Relaxed structures: Zr5C2N3

The amount of Hf in Zr5C2N3 was varied, by putting it in place of one Zr atom (site 3 of 3) in cells of 30 and 10 atoms. In each cell the atoms and the lattice relaxed.

Hf substituting for Zr (site 3 of 3) in Zr5C2N3 (R-3m), 6.67% Hf, relaxed in PBEsol (VASP):
{"group": "C2/m", "cell": {"a": 5.644, "b": 9.769, "c": 13.382, "beta": 98.13}, "sites": [["C", "4i", 0.0997, 0, 0.2993], ["C", "8j", 0.0997, 0.3333, 0.2991], ["Hf", "2a", 0, 0, 0], ["N", "2d", 0, 0.5, 0.5], ["N", "4h", 0, 0.1668, 0.5], ["N", "4i", 0.2041, 0.5, 0.0951], ["N", "8j", 0.1955, 0.1639, 0.0952], ["Zr", "4g", 0, 0.3334, 0], ["Zr", "4i", 0.1004, 0.5, 0.8007], ["Zr", "4i", 0.2001, 0, 0.6019], ["Zr", "8j", 0.1004, 0.1667, 0.8006], ["Zr", "8j", 0.2006, 0.3335, 0.6019]]}

Hf substituting for Zr (site 3 of 3) in Zr5C2N3 (R-3m), 20% Hf, relaxed in PBEsol (VASP):
10
Lattice="3.2482 0 0 -1.6241 -2.8131 0 0 1.8754 -13.2574" pbc="T T T"
N 0 0 -12.03
Zr 1.624 0.938 -10.613
C 1.624 -0.938 -9.298
Zr 0 0 -7.985
N 1.624 0.938 -6.629
Zr 1.624 -0.938 -5.272
C 0 0 -3.96
Zr 0 -1.875 -2.645
N 1.624 -0.938 -1.228
Hf 0 0 0
